Relaxed structures: Sr2AgAuBi2

A uniaxial stress strained Sr2AgAuBi2 along [100]. Positive strain is tensile. Indices refer to the conventional cell of the ordered crystal (P-4m2). On the cubic axes of the simpler crystal in which Au and Ag aren't told apart, [100] is of the type <110>. The atoms and the rest of the lattice relaxed, so that the only stress is the imposed one.

Sr2AgAuBi2 (P-4m2), relaxed in r2SCAN+D3(BJ) (VASP):
{"group": "P-4m2", "cell": {"a": 5.021, "c": 7.104}, "sites": [["Ag", "1d", 0, 0, 0.5], ["Au", "1b", 0.5, 0.5, 0], ["Bi", "2g", 0, 0.5, 0.748], ["Sr", "2g", 0, 0.5, 0.2451]]}

Sr2AgAuBi2 (P-4m2), -2% uniaxial strain along [100], relaxed in r2SCAN (our DFT code):
{"group": "Pmm2", "cell": {"a": 4.953, "b": 5.101, "c": 7.186}, "sites": [["Ag", "1c", 0.5, 0, 0.7475], ["Au", "1b", 0, 0.5, 0.2452], ["Bi", "1a", 0, 0, 0.5022], ["Bi", "1d", 0.5, 0.5, 0.998], ["Sr", "1a", 0, 0, 0.0091], ["Sr", "1d", 0.5, 0.5, 0.498]]}

Sr2AgAuBi2 (P-4m2), -2% uniaxial strain along [100], relaxed in PBEsol (our DFT code):
{"group": "Pmm2", "cell": {"a": 4.893, "b": 5.034, "c": 7.101}, "sites": [["Ag", "1c", 0.5, 0, 0.7479], ["Au", "1b", 0, 0.5, 0.2466], ["Bi", "1a", 0, 0, 0.5012], ["Bi", "1d", 0.5, 0.5, 0.9973], ["Sr", "1a", 0, 0, 0.0079], ["Sr", "1d", 0.5, 0.5, 0.4991]]}

Sr2AgAuBi2 (P-4m2), -2% uniaxial strain along [100], relaxed in HSE06 (our DFT code):
{"group": "Pmm2", "cell": {"a": 4.955, "b": 5.1, "c": 7.19}, "sites": [["Ag", "1c", 0.5, 0, 0.7474], ["Au", "1b", 0, 0.5, 0.2454], ["Bi", "1a", 0, 0, 0.5004], ["Bi", "1d", 0.5, 0.5, 0.9996], ["Sr", "1a", 0, 0, 0.0085], ["Sr", "1d", 0.5, 0.5, 0.4986]]}

Sr2AgAuBi2 (P-4m2), -1% uniaxial strain along [100], relaxed in r2SCAN (our DFT code):
{"group": "Pmm2", "cell": {"a": 5.003, "b": 5.077, "c": 7.168}, "sites": [["Ag", "1c", 0.5, 0, 0.7487], ["Au", "1b", 0, 0.5, 0.2475], ["Bi", "1a", 0, 0, 0.5022], ["Bi", "1d", 0.5, 0.5, 0.998], ["Sr", "1a", 0, 0, 0.0073], ["Sr", "1d", 0.5, 0.5, 0.4962]]}

Sr2AgAuBi2 (P-4m2), -1% uniaxial strain along [100], relaxed in PBEsol (our DFT code):
{"group": "Pmm2", "cell": {"a": 4.943, "b": 5.013, "c": 7.082}, "sites": [["Ag", "1c", 0.5, 0, 0.7489], ["Au", "1b", 0, 0.5, 0.2482], ["Bi", "1a", 0, 0, 0.5017], ["Bi", "1d", 0.5, 0.5, 0.9978], ["Sr", "1a", 0, 0, 0.0062], ["Sr", "1d", 0.5, 0.5, 0.4973]]}

Sr2AgAuBi2 (P-4m2), -1% uniaxial strain along [100], relaxed in HSE06 (our DFT code):
{"group": "Pmm2", "cell": {"a": 5.005, "b": 5.078, "c": 7.172}, "sites": [["Ag", "1c", 0.5, 0, 0.7487], ["Au", "1b", 0, 0.5, 0.2476], ["Bi", "1a", 0, 0, 0.5005], ["Bi", "1d", 0.5, 0.5, 0.9996], ["Sr", "1a", 0, 0, 0.0067], ["Sr", "1d", 0.5, 0.5, 0.4968]]}

Sr2AgAuBi2 (P-4m2), +1% uniaxial strain along [100], relaxed in r2SCAN (our DFT code):
{"group": "Pmm2", "cell": {"a": 5.032, "b": 5.104, "c": 7.137}, "sites": [["Ag", "1b", 0, 0.5, 0.2486], ["Au", "1c", 0.5, 0, 0.7473], ["Bi", "1a", 0, 0, 0.4981], ["Bi", "1d", 0.5, 0.5, 0.0025], ["Sr", "1a", 0, 0, 0.996], ["Sr", "1d", 0.5, 0.5, 0.5074]]}

Sr2AgAuBi2 (P-4m2), +1% uniaxial strain along [100], relaxed in PBEsol (our DFT code):
{"group": "Pmm2", "cell": {"a": 4.973, "b": 5.043, "c": 7.049}, "sites": [["Ag", "1b", 0, 0.5, 0.2488], ["Au", "1c", 0.5, 0, 0.7481], ["Bi", "1a", 0, 0, 0.4978], ["Bi", "1d", 0.5, 0.5, 0.0019], ["Sr", "1a", 0, 0, 0.9971], ["Sr", "1d", 0.5, 0.5, 0.5063]]}

Sr2AgAuBi2 (P-4m2), +1% uniaxial strain along [100], relaxed in HSE06 (our DFT code):
{"group": "Pmm2", "cell": {"a": 5.035, "b": 5.106, "c": 7.14}, "sites": [["Ag", "1b", 0, 0.5, 0.2486], ["Au", "1c", 0.5, 0, 0.7474], ["Bi", "1a", 0, 0, 0.4996], ["Bi", "1d", 0.5, 0.5, 0.0008], ["Sr", "1a", 0, 0, 0.9966], ["Sr", "1d", 0.5, 0.5, 0.5069]]}

Sr2AgAuBi2 (P-4m2), +2% uniaxial strain along [100], relaxed in r2SCAN (our DFT code):
{"group": "Pmm2", "cell": {"a": 5.011, "b": 5.155, "c": 7.124}, "sites": [["Ag", "1b", 0, 0.5, 0.2472], ["Au", "1c", 0.5, 0, 0.7445], ["Bi", "1a", 0, 0, 0.4984], ["Bi", "1d", 0.5, 0.5, 0.0031], ["Sr", "1a", 0, 0, 0.9976], ["Sr", "1d", 0.5, 0.5, 0.5093]]}

Sr2AgAuBi2 (P-4m2), +2% uniaxial strain along [100], relaxed in PBEsol (our DFT code):
{"group": "Pmm2", "cell": {"a": 4.954, "b": 5.093, "c": 7.035}, "sites": [["Ag", "1b", 0, 0.5, 0.2476], ["Au", "1c", 0.5, 0, 0.7461], ["Bi", "1a", 0, 0, 0.4977], ["Bi", "1d", 0.5, 0.5, 0.0019], ["Sr", "1a", 0, 0, 0.9986], ["Sr", "1d", 0.5, 0.5, 0.508]]}

Sr2AgAuBi2 (P-4m2), +2% uniaxial strain along [100], relaxed in r2SCAN+D3(BJ) (VASP):
{"group": "Pmm2", "cell": {"a": 4.98, "b": 5.121, "c": 7.075}, "sites": [["Ag", "1b", 0, 0.5, 0.2475], ["Au", "1c", 0.5, 0, 0.7452], ["Bi", "1a", 0, 0, 0.4981], ["Bi", "1d", 0.5, 0.5, 0.0024], ["Sr", "1a", 0, 0, 0.9982], ["Sr", "1d", 0.5, 0.5, 0.5085]]}

Sr2AgAuBi2 (P-4m2), +2% uniaxial strain along [100], relaxed in HSE06 (our DFT code):
{"group": "Pmm2", "cell": {"a": 5.015, "b": 5.157, "c": 7.126}, "sites": [["Ag", "1b", 0, 0.5, 0.2472], ["Au", "1c", 0.5, 0, 0.7448], ["Bi", "1a", 0, 0, 0.4999], ["Bi", "1d", 0.5, 0.5, 0.0013], ["Sr", "1a", 0, 0, 0.9982], ["Sr", "1d", 0.5, 0.5, 0.5087]]}

Sr2AgAuBi2 (P-4m2), +2% uniaxial strain along [100], other dimensions held, relaxed in r2SCAN (our DFT code):
{"group": "Pmm2", "cell": {"a": 5.054, "b": 5.155, "c": 7.152}, "sites": [["Ag", "1b", 0, 0.5, 0.2479], ["Au", "1c", 0.5, 0, 0.7458], ["Bi", "1a", 0, 0, 0.4983], ["Bi", "1d", 0.5, 0.5, 0.0031], ["Sr", "1a", 0, 0, 0.9961], ["Sr", "1d", 0.5, 0.5, 0.5087]]}

Sr2AgAuBi2 (P-4m2), +2% uniaxial strain along [100], other dimensions held, relaxed in HSE06 (our DFT code):
{"group": "Pmm2", "cell": {"a": 5.056, "b": 5.157, "c": 7.155}, "sites": [["Ag", "1b", 0, 0.5, 0.2479], ["Au", "1c", 0.5, 0, 0.746], ["Bi", "1a", 0, 0, 0.4999], ["Bi", "1d", 0.5, 0.5, 0.0014], ["Sr", "1a", 0, 0, 0.9968], ["Sr", "1d", 0.5, 0.5, 0.5081]]}

Sr2AgAuBi2 (P-4m2), +2% uniaxial strain along [100], other dimensions held, relaxed in PBEsol (SIESTA):
{"group": "Pmm2", "cell": {"a": 5.012, "b": 5.112, "c": 7.088}, "sites": [["Ag", "1b", 0, 0.5, 0.2483], ["Au", "1c", 0.5, 0, 0.7478], ["Bi", "1a", 0, 0, 0.4981], ["Bi", "1d", 0.5, 0.5, 0.001], ["Sr", "1a", 0, 0, 0.9981], ["Sr", "1d", 0.5, 0.5, 0.5066]]}
